Relaxed structures: Si3N4

In Si3N4, one N atom in 16 (site 1 of 4) was replaced by C or O. All runs used one cell of 28 atoms, in which the atoms and the lattice relaxed.

C substituting for N (site 1 of 4) in Si3N4 (P31c), 1 in 16, spin-polarized, relaxed in PBEsol (Quantum ESPRESSO):
28
Lattice="0.0086 -0.0012 5.6718 7.8103 0.037 0.0119 -3.8732 6.7364 -0.0074" pbc="T T T"
N 0.011 4.502 0.801
Si 1.401 3.493 1.082
Si -1.572 3.839 1.116
Si 0.253 6.196 1.118
N 6.537 2.17 1.344
N 2.667 4.683 1.295
N -1.407 6.724 1.333
C 1.197 2.61 2.661
N -2.176 4.42 2.662
N 1.063 6.437 2.662
Si -0.36 1.664 2.757
Si 2.606 5.615 2.761
Si -2.235 6.166 2.771
N 3.922 6.74 2.772
N 3.955 2.262 3.66
Si 4.143 0.563 3.961
Si 2.39 2.914 3.992
Si 5.289 3.331 3.963
N 2.476 0.053 4.166
N 6.549 2.145 4.183
N 2.751 4.62 4.169
N 4.947 0.305 5.502
N 1.769 2.34 5.519
N 5.115 4.167 5.5
N 0.015 0.027 5.604
Si 1.655 0.605 5.612
Si 6.474 1.159 5.618
Si 3.638 5.092 5.598

O substituting for N (site 1 of 4) in Si3N4 (P31c), 1 in 16, spin-polarized, relaxed in PBEsol (Quantum ESPRESSO):
28
Lattice="0.0861 0.044 5.6852 7.8304 0.0434 0.119 -3.8774 6.7333 -0.0068" pbc="T T T"
N 0.042 4.499 0.875
Si 1.397 3.468 1.129
Si -1.566 3.867 1.137
Si 0.286 6.197 1.182
N 6.471 2.184 1.423
N -1.372 6.733 1.356
N 2.694 4.611 1.462
O 1.023 2.402 2.362
Si -0.413 1.644 2.674
N -2.137 4.467 2.687
N 1.11 6.451 2.734
Si -2.196 6.212 2.807
Si 2.648 5.616 2.9
N 3.96 6.759 2.89
N 4.083 2.318 3.792
Si 4.211 0.608 4.033
Si 2.524 3.038 4.078
Si 5.4 3.392 4.103
N 2.532 0.118 4.194
N -1.136 2.176 4.151
N 2.883 4.726 4.356
N 5.054 0.336 5.561
N 1.869 2.4 5.568
N 5.239 4.246 5.635
N 0.099 0.095 5.675
Si 1.745 0.669 5.661
Si 6.566 1.218 5.7
Si 3.755 5.155 5.778
